Relaxed structures: VIr2Rh

Biaxial strain was applied to VIr2Rh in the (110) plane. Positive strain is tensile. The atoms and the rest of the lattice relaxed, so that the only stress is the imposed one.

VIr2Rh (P4/mmm), relaxed in BEEF-vdW (VASP):
{"group": "P4/mmm", "cell": {"a": 3.844, "c": 3.812}, "sites": [["Ir", "2e", 0, 0.5, 0.5], ["Rh", "1c", 0.5, 0.5, 0], ["V", "1a", 0, 0, 0]]}

VIr2Rh (P4/mmm), relaxed in LDA (Quantum ESPRESSO):
{"group": "P4/mmm", "cell": {"a": 3.768, "c": 3.74}, "sites": [["Ir", "2e", 0, 0.5, 0.5], ["Rh", "1c", 0.5, 0.5, 0], ["V", "1a", 0, 0, 0]]}

VIr2Rh (P4/mmm), relaxed in r2SCAN+SOC (our DFT code):
{"group": "P4/mmm", "cell": {"a": 3.808, "c": 3.778}, "sites": [["Ir", "2e", 0, 0.5, 0.5], ["Rh", "1c", 0.5, 0.5, 0], ["V", "1a", 0, 0, 0]]}

VIr2Rh (P4/mmm), relaxed in optB88-vdW (CP2K):
{"group": "P4/mmm", "cell": {"a": 3.835, "c": 3.807}, "sites": [["Ir", "2e", 0, 0.5, 0.5], ["Rh", "1c", 0.5, 0.5, 0], ["V", "1a", 0, 0, 0]]}

VIr2Rh (P4/mmm), -2% biaxial strain in the (110) plane, relaxed in r2SCAN (our DFT code):
{"group": "Cmmm", "cell": {"a": 5.278, "b": 5.45, "c": 3.699}, "sites": [["Ir", "4f", 0.25, 0.25, 0.5], ["Rh", "2b", 0, 0.5, 0], ["V", "2a", 0, 0, 0]]}

VIr2Rh (P4/mmm), -2% biaxial strain in the (110) plane, relaxed in PBEsol (our DFT code):
{"group": "Cmmm", "cell": {"a": 5.253, "b": 5.423, "c": 3.686}, "sites": [["Ir", "4f", 0.25, 0.25, 0.5], ["Rh", "2b", 0, 0.5, 0], ["V", "2a", 0, 0, 0]]}

VIr2Rh (P4/mmm), -2% biaxial strain in the (110) plane, relaxed in BEEF-vdW (VASP):
{"group": "Cmmm", "cell": {"a": 5.327, "b": 5.499, "c": 3.736}, "sites": [["Ir", "4f", 0.25, 0.25, 0.5], ["Rh", "2b", 0, 0.5, 0], ["V", "2a", 0, 0, 0]]}

VIr2Rh (P4/mmm), -2% biaxial strain in the (110) plane, relaxed in LDA (Quantum ESPRESSO):
{"group": "Cmmm", "cell": {"a": 5.223, "b": 5.394, "c": 3.665}, "sites": [["Ir", "4f", 0.25, 0.25, 0.5], ["Rh", "2b", 0, 0.5, 0], ["V", "2a", 0, 0, 0]]}

VIr2Rh (P4/mmm), -2% biaxial strain in the (110) plane, relaxed in r2SCAN+SOC (our DFT code):
{"group": "Cmmm", "cell": {"a": 5.277, "b": 5.449, "c": 3.702}, "sites": [["Ir", "4f", 0.25, 0.25, 0.5], ["Rh", "2b", 0, 0.5, 0], ["V", "2a", 0, 0, 0]]}

VIr2Rh (P4/mmm), -2% biaxial strain in the (110) plane, relaxed in HSE06 (our DFT code):
{"group": "Cmmm", "cell": {"a": 5.257, "b": 5.43, "c": 3.669}, "sites": [["Ir", "4f", 0.25, 0.25, 0.5], ["Rh", "2b", 0, 0.5, 0], ["V", "2a", 0, 0, 0]]}

VIr2Rh (P4/mmm), -2% biaxial strain in the (110) plane, relaxed in optB88-vdW (CP2K):
{"group": "Cmmm", "cell": {"a": 5.315, "b": 5.488, "c": 3.731}, "sites": [["Ir", "4f", 0.25, 0.25, 0.5], ["Rh", "2b", 0, 0.5, 0], ["V", "2a", 0, 0, 0]]}

VIr2Rh (P4/mmm), -1% biaxial strain in the (110) plane, relaxed in r2SCAN (our DFT code):
{"group": "Cmmm", "cell": {"a": 5.332, "b": 5.416, "c": 3.737}, "sites": [["Ir", "4f", 0.25, 0.25, 0.5], ["Rh", "2b", 0, 0.5, 0], ["V", "2a", 0, 0, 0]]}

VIr2Rh (P4/mmm), -1% biaxial strain in the (110) plane, relaxed in PBEsol (our DFT code):
{"group": "Cmmm", "cell": {"a": 5.306, "b": 5.389, "c": 3.724}, "sites": [["Ir", "4f", 0.25, 0.25, 0.5], ["Rh", "2b", 0, 0.5, 0], ["V", "2a", 0, 0, 0]]}

VIr2Rh (P4/mmm), -1% biaxial strain in the (110) plane, relaxed in BEEF-vdW (VASP):
{"group": "Cmmm", "cell": {"a": 5.382, "b": 5.466, "c": 3.774}, "sites": [["Ir", "4f", 0.25, 0.25, 0.5], ["Rh", "2b", 0, 0.5, 0], ["V", "2a", 0, 0, 0]]}

VIr2Rh (P4/mmm), -1% biaxial strain in the (110) plane, relaxed in LDA (Quantum ESPRESSO):
{"group": "Cmmm", "cell": {"a": 5.276, "b": 5.36, "c": 3.702}, "sites": [["Ir", "4f", 0.25, 0.25, 0.5], ["Rh", "2b", 0, 0.5, 0], ["V", "2a", 0, 0, 0]]}

VIr2Rh (P4/mmm), -1% biaxial strain in the (110) plane, relaxed in r2SCAN+SOC (our DFT code):
{"group": "Cmmm", "cell": {"a": 5.331, "b": 5.415, "c": 3.74}, "sites": [["Ir", "4f", 0.25, 0.25, 0.5], ["Rh", "2b", 0, 0.5, 0], ["V", "2a", 0, 0, 0]]}

VIr2Rh (P4/mmm), -1% biaxial strain in the (110) plane, relaxed in HSE06 (our DFT code):
{"group": "Cmmm", "cell": {"a": 5.311, "b": 5.396, "c": 3.706}, "sites": [["Ir", "4f", 0.25, 0.25, 0.5], ["Rh", "2b", 0, 0.5, 0], ["V", "2a", 0, 0, 0]]}

VIr2Rh (P4/mmm), -1% biaxial strain in the (110) plane, relaxed in optB88-vdW (CP2K):
{"group": "Cmmm", "cell": {"a": 5.369, "b": 5.454, "c": 3.769}, "sites": [["Ir", "4f", 0.25, 0.25, 0.5], ["Rh", "2b", 0, 0.5, 0], ["V", "2a", 0, 0, 0]]}

VIr2Rh (P4/mmm), +1% biaxial strain in the (110) plane, relaxed in r2SCAN (our DFT code):
{"group": "Cmmm", "cell": {"a": 5.359, "b": 5.439, "c": 3.812}, "sites": [["Ir", "4f", 0.25, 0.25, 0.5], ["Rh", "2b", 0, 0.5, 0], ["V", "2a", 0, 0, 0]]}

VIr2Rh (P4/mmm), +1% biaxial strain in the (110) plane, relaxed in PBEsol (our DFT code):
{"group": "Cmmm", "cell": {"a": 5.333, "b": 5.413, "c": 3.799}, "sites": [["Ir", "4f", 0.25, 0.25, 0.5], ["Rh", "2b", 0, 0.5, 0], ["V", "2a", 0, 0, 0]]}

VIr2Rh (P4/mmm), +1% biaxial strain in the (110) plane, relaxed in BEEF-vdW (VASP):
{"group": "Cmmm", "cell": {"a": 5.41, "b": 5.49, "c": 3.85}, "sites": [["Ir", "4f", 0.25, 0.25, 0.5], ["Rh", "2b", 0, 0.5, 0], ["V", "2a", 0, 0, 0]]}

VIr2Rh (P4/mmm), +1% biaxial strain in the (110) plane, relaxed in LDA (Quantum ESPRESSO):
{"group": "Cmmm", "cell": {"a": 5.302, "b": 5.383, "c": 3.777}, "sites": [["Ir", "4f", 0.25, 0.25, 0.5], ["Rh", "2b", 0, 0.5, 0], ["V", "2a", 0, 0, 0]]}

VIr2Rh (P4/mmm), +1% biaxial strain in the (110) plane, relaxed in r2SCAN+SOC (our DFT code):
{"group": "Cmmm", "cell": {"a": 5.357, "b": 5.439, "c": 3.816}, "sites": [["Ir", "4f", 0.25, 0.25, 0.5], ["Rh", "2b", 0, 0.5, 0], ["V", "2a", 0, 0, 0]]}

VIr2Rh (P4/mmm), +1% biaxial strain in the (110) plane, relaxed in HSE06 (our DFT code):
{"group": "Cmmm", "cell": {"a": 5.338, "b": 5.418, "c": 3.781}, "sites": [["Ir", "4f", 0.25, 0.25, 0.5], ["Rh", "2b", 0, 0.5, 0], ["V", "2a", 0, 0, 0]]}

VIr2Rh (P4/mmm), +1% biaxial strain in the (110) plane, relaxed in optB88-vdW (CP2K):
{"group": "Cmmm", "cell": {"a": 5.396, "b": 5.478, "c": 3.845}, "sites": [["Ir", "4f", 0.25, 0.25, 0.5], ["Rh", "2b", 0, 0.5, 0], ["V", "2a", 0, 0, 0]]}

VIr2Rh (P4/mmm), +2% biaxial strain in the (110) plane, relaxed in r2SCAN (our DFT code):
{"group": "Cmmm", "cell": {"a": 5.334, "b": 5.493, "c": 3.85}, "sites": [["Ir", "4f", 0.25, 0.25, 0.5], ["Rh", "2b", 0, 0.5, 0], ["V", "2a", 0, 0, 0]]}

VIr2Rh (P4/mmm), +2% biaxial strain in the (110) plane, relaxed in PBEsol (our DFT code):
{"group": "Cmmm", "cell": {"a": 5.309, "b": 5.467, "c": 3.837}, "sites": [["Ir", "4f", 0.25, 0.25, 0.5], ["Rh", "2b", 0, 0.5, 0], ["V", "2a", 0, 0, 0]]}

VIr2Rh (P4/mmm), +2% biaxial strain in the (110) plane, relaxed in BEEF-vdW (VASP):
{"group": "Cmmm", "cell": {"a": 5.386, "b": 5.545, "c": 3.888}, "sites": [["Ir", "4f", 0.25, 0.25, 0.5], ["Rh", "2b", 0, 0.5, 0], ["V", "2a", 0, 0, 0]]}

VIr2Rh (P4/mmm), +2% biaxial strain in the (110) plane, relaxed in LDA (Quantum ESPRESSO):
{"group": "Cmmm", "cell": {"a": 5.277, "b": 5.436, "c": 3.814}, "sites": [["Ir", "4f", 0.25, 0.25, 0.5], ["Rh", "2b", 0, 0.5, 0], ["V", "2a", 0, 0, 0]]}

VIr2Rh (P4/mmm), +2% biaxial strain in the (110) plane, relaxed in r2SCAN+SOC (our DFT code):
{"group": "Cmmm", "cell": {"a": 5.332, "b": 5.492, "c": 3.853}, "sites": [["Ir", "4f", 0.25, 0.25, 0.5], ["Rh", "2b", 0, 0.5, 0], ["V", "2a", 0, 0, 0]]}

VIr2Rh (P4/mmm), +2% biaxial strain in the (110) plane, relaxed in HSE06 (our DFT code):
{"group": "Cmmm", "cell": {"a": 5.312, "b": 5.472, "c": 3.818}, "sites": [["Ir", "4f", 0.25, 0.25, 0.5], ["Rh", "2b", 0, 0.5, 0], ["V", "2a", 0, 0, 0]]}

VIr2Rh (P4/mmm), +2% biaxial strain in the (110) plane, relaxed in optB88-vdW (CP2K):
{"group": "Cmmm", "cell": {"a": 5.371, "b": 5.532, "c": 3.883}, "sites": [["Ir", "4f", 0.25, 0.25, 0.5], ["Rh", "2b", 0, 0.5, 0], ["V", "2a", 0, 0, 0]]}

VIr2Rh (P4/mmm), +2% biaxial strain in the (110) plane, other dimensions held, relaxed in r2SCAN (our DFT code):
{"group": "Cmmm", "cell": {"a": 5.386, "b": 5.493, "c": 3.85}, "sites": [["Ir", "4f", 0.25, 0.25, 0.5], ["Rh", "2b", 0, 0.5, 0], ["V", "2a", 0, 0, 0]]}

VIr2Rh (P4/mmm), +2% biaxial strain in the (110) plane, other dimensions held, relaxed in PBEsol (our DFT code):
{"group": "Cmmm", "cell": {"a": 5.36, "b": 5.467, "c": 3.837}, "sites": [["Ir", "4f", 0.25, 0.25, 0.5], ["Rh", "2b", 0, 0.5, 0], ["V", "2a", 0, 0, 0]]}

VIr2Rh (P4/mmm), +2% biaxial strain in the (110) plane, other dimensions held, relaxed in BEEF-vdW (VASP):
{"group": "Cmmm", "cell": {"a": 5.436, "b": 5.545, "c": 3.888}, "sites": [["Ir", "4f", 0.25, 0.25, 0.5], ["Rh", "2b", 0, 0.5, 0], ["V", "2a", 0, 0, 0]]}

VIr2Rh (P4/mmm), +2% biaxial strain in the (110) plane, other dimensions held, relaxed in LDA (Quantum ESPRESSO):
{"group": "Cmmm", "cell": {"a": 5.33, "b": 5.436, "c": 3.814}, "sites": [["Ir", "4f", 0.25, 0.25, 0.5], ["Rh", "2b", 0, 0.5, 0], ["V", "2a", 0, 0, 0]]}

VIr2Rh (P4/mmm), +2% biaxial strain in the (110) plane, other dimensions held, relaxed in r2SCAN+SOC (our DFT code):
{"group": "Cmmm", "cell": {"a": 5.385, "b": 5.492, "c": 3.853}, "sites": [["Ir", "4f", 0.25, 0.25, 0.5], ["Rh", "2b", 0, 0.5, 0], ["V", "2a", 0, 0, 0]]}

VIr2Rh (P4/mmm), +2% biaxial strain in the (110) plane, other dimensions held, relaxed in HSE06 (our DFT code):
{"group": "Cmmm", "cell": {"a": 5.365, "b": 5.472, "c": 3.818}, "sites": [["Ir", "4f", 0.25, 0.25, 0.5], ["Rh", "2b", 0, 0.5, 0], ["V", "2a", 0, 0, 0]]}

VIr2Rh (P4/mmm), +2% biaxial strain in the (110) plane, other dimensions held, relaxed in optB88-vdW (CP2K):
{"group": "Cmmm", "cell": {"a": 5.423, "b": 5.532, "c": 3.883}, "sites": [["Ir", "4f", 0.25, 0.25, 0.5], ["Rh", "2b", 0, 0.5, 0], ["V", "2a", 0, 0, 0]]}
